Relaxed structures: Cu3TaS4

One point defect at a time was put into Cu3TaS4: S-on-Cu antisite; Cu-on-Ta antisite; S interstitial. The perfect cell has 32 atoms. Its lattice was held, and the atoms relaxed.

A neutral S-on-Cu antisite in Cu3TaS4 (P-43m), 32-atom cell, spin-polarized, relaxed in PBE (VASP):
32
Lattice="5.5555 5.5555 5.5555 -5.5555 5.5555 -5.5555 -5.5555 -5.5555 5.5555" pbc="T T T"
S -1.452 6.87 -1.294
S -4.215 4.135 -1.165
Ta -0.044 5.562 0.001
Cu -0.153 8.326 0.019
Cu -5.558 2.731 0.074
Cu -2.823 5.481 0.115
Ta -0.021 -0.021 0.195
S -6.968 -1.311 1.329
S -1.31 4.143 1.329
S -4.23 1.283 1.36
S 1.283 6.881 1.36
S 0.827 0.827 2.315
Cu -5.668 0.061 2.771
Cu 0.061 5.442 2.771
S -4.258 -1.244 4.133
S -1.244 6.853 4.133
S 1.314 4.103 4.261
S -4.324 4.16 4.296
S 4.16 6.786 4.296
S -1.42 1.341 4.39
Cu -5.644 -2.73 5.303
Cu -2.729 5.467 5.303
Cu -2.825 -0.003 5.629
Ta -0.042 -0.042 5.615
Cu 2.77 5.402 5.575
Ta 0.007 5.511 5.556
Cu -0.074 2.732 5.671
S -3.816 -3.816 6.247
S 4.109 4.108 6.901
S -1.383 -1.383 6.953
S 1.284 1.284 6.993
Cu -0.057 -0.057 8.434

A neutral Cu-on-Ta antisite in Cu3TaS4 (P-43m), 32-atom cell, spin-polarized, relaxed in PBE (VASP):
{"group": "I-43m", "cell": {"a": 11.111}, "sites": [["Cu", "2a", 0, 0, 0], ["Cu", "12d", 0, 0.25, 0.5], ["Cu", "12e", 0, 0, 0.2421], ["S", "8c", 0.1185, 0.1185, 0.8815], ["S", "24g", 0.1201, 0.1201, 0.379], ["Ta", "6b", 0, 0, 0.5]]}

A neutral S interstitial in Cu3TaS4 (P-43m), 32-atom cell, relaxed in PBE (VASP):
33
Lattice="5.5555 5.5555 5.5555 -5.5555 5.5555 -5.5555 -5.5555 -5.5555 5.5555" pbc="T T T"
S -4.292 6.784 -4.147
Cu -5.611 5.422 -2.762
S -4.223 4.18 -1.266
S -7.407 1.71 -0.586
Cu -2.741 5.55 -0.065
Ta -5.516 5.591 0.023
Ta -0.027 11.036 -0.005
Cu -5.526 2.859 0.365
S -1.315 4.076 1.158
S -4.174 1.239 1.264
S -4.118 6.933 1.308
S -1.374 9.67 1.288
Cu 0.206 5.067 2.547
Cu -5.503 -0.084 2.637
Cu -5.439 5.654 2.791
S -0.5 7.061 3.349
S -4.166 -1.424 4.083
S -6.866 1.272 4.102
S -1.293 1.318 4.181
S 1.429 4.128 4.186
S -4.209 4.17 4.207
Ta -5.522 -0.091 5.408
Cu -2.728 -0.067 5.418
Ta -0.032 5.633 5.364
Cu -5.484 -2.865 5.467
Cu -5.555 2.694 5.468
Cu 0.098 2.807 5.514
Cu 2.774 5.48 5.492
Cu -2.866 5.349 5.704
S -4.137 1.224 6.714
S -1.25 4.171 6.801
S -1.317 -1.183 7.016
S -1.314 1.3 9.752
